Relaxed structures: Ru9Al

Biaxial strain was applied to Ru9Al in the (11-20) plane. Positive strain is tensile. The atoms and the rest of the lattice relaxed, so that the only stress is the imposed one.

Ru9Al (P-6m2), relaxed in r2SCAN (VASP):
{"group": "P-6m2", "cell": {"a": 2.724, "c": 21.134}, "sites": [["Al", "1e", "2/3", "1/3", 0], ["Ru", "1d", "1/3", "2/3", 0.5], ["Ru", "2h", "1/3", "2/3", 0.0988], ["Ru", "2h", "1/3", "2/3", 0.2985], ["Ru", "2i", "2/3", "1/3", 0.1985], ["Ru", "2i", "2/3", "1/3", 0.3994]]}

Ru9Al (P-6m2), -0.5% biaxial strain in the (11-20) plane, relaxed in r2SCAN (VASP):
{"group": "Amm2", "cell": {"a": 21.028, "b": 2.733, "c": 4.694}, "sites": [["Al", "2a", 0, 0, 0.667], ["Ru", "2b", 0.5, 0, 0.3338], ["Ru", "4c", 0.0985, 0, 0.332], ["Ru", "4c", 0.1984, 0, 0.6667], ["Ru", "4c", 0.2984, 0, 0.3331], ["Ru", "4c", 0.3994, 0, 0.6678]]}

Ru9Al (P-6m2), -0.5% biaxial strain in the (11-20) plane, relaxed in PBEsol (VASP):
{"group": "Amm2", "cell": {"a": 20.946, "b": 2.717, "c": 4.666}, "sites": [["Al", "2a", 0, 0, 0.6669], ["Ru", "2b", 0.5, 0, 0.3338], ["Ru", "4c", 0.0991, 0, 0.3321], ["Ru", "4c", 0.1987, 0, 0.6667], ["Ru", "4c", 0.2987, 0, 0.333], ["Ru", "4c", 0.3995, 0, 0.6678]]}

Ru9Al (P-6m2), -1% biaxial strain in the (11-20) plane, relaxed in r2SCAN (VASP):
{"group": "Amm2", "cell": {"a": 20.922, "b": 2.743, "c": 4.67}, "sites": [["Al", "2a", 0, 0, 0.6675], ["Ru", "2b", 0.5, 0, 0.3341], ["Ru", "4c", 0.0983, 0, 0.3308], ["Ru", "4c", 0.1983, 0, 0.6668], ["Ru", "4c", 0.2984, 0, 0.3327], ["Ru", "4c", 0.3993, 0, 0.6688]]}

Ru9Al (P-6m2), -1% biaxial strain in the (11-20) plane, relaxed in PBEsol (VASP):
{"group": "Amm2", "cell": {"a": 20.841, "b": 2.727, "c": 4.643}, "sites": [["Al", "2a", 0, 0, 0.6674], ["Ru", "2b", 0.5, 0, 0.334], ["Ru", "4c", 0.0988, 0, 0.3309], ["Ru", "4c", 0.1986, 0, 0.6669], ["Ru", "4c", 0.2986, 0, 0.3327], ["Ru", "4c", 0.3994, 0, 0.6688]]}

Ru9Al (P-6m2), -1.5% biaxial strain in the (11-20) plane, relaxed in r2SCAN (VASP):
{"group": "Amm2", "cell": {"a": 20.817, "b": 2.753, "c": 4.647}, "sites": [["Al", "2a", 0, 0, 0.6683], ["Ru", "2b", 0.5, 0, 0.3343], ["Ru", "4c", 0.0981, 0, 0.3298], ["Ru", "4c", 0.1981, 0, 0.6669], ["Ru", "4c", 0.2983, 0, 0.3324], ["Ru", "4c", 0.3992, 0, 0.6697]]}

Ru9Al (P-6m2), -1.5% biaxial strain in the (11-20) plane, relaxed in PBEsol (VASP):
{"group": "Amm2", "cell": {"a": 20.736, "b": 2.737, "c": 4.619}, "sites": [["Al", "2a", 0, 0, 0.6681], ["Ru", "2b", 0.5, 0, 0.3342], ["Ru", "4c", 0.0986, 0, 0.3298], ["Ru", "4c", 0.1984, 0, 0.667], ["Ru", "4c", 0.2985, 0, 0.3324], ["Ru", "4c", 0.3994, 0, 0.6697]]}

Ru9Al (P-6m2), -1.5% biaxial strain in the (11-20) plane, other dimensions held, relaxed in r2SCAN (VASP):
{"group": "Amm2", "cell": {"a": 20.817, "b": 2.724, "c": 4.647}, "sites": [["Al", "2a", 0, 0, 0.6676], ["Ru", "2b", 0.5, 0, 0.334], ["Ru", "4c", 0.098, 0, 0.3311], ["Ru", "4c", 0.1981, 0, 0.6668], ["Ru", "4c", 0.2982, 0, 0.3328], ["Ru", "4c", 0.3992, 0, 0.6686]]}

Ru9Al (P-6m2), -1.5% biaxial strain in the (11-20) plane, other dimensions held, relaxed in PBEsol (VASP):
{"group": "Amm2", "cell": {"a": 20.736, "b": 2.708, "c": 4.619}, "sites": [["Al", "2a", 0, 0, 0.6675], ["Ru", "2b", 0.5, 0, 0.3339], ["Ru", "4c", 0.0985, 0, 0.3311], ["Ru", "4c", 0.1983, 0, 0.6669], ["Ru", "4c", 0.2984, 0, 0.3328], ["Ru", "4c", 0.3994, 0, 0.6686]]}
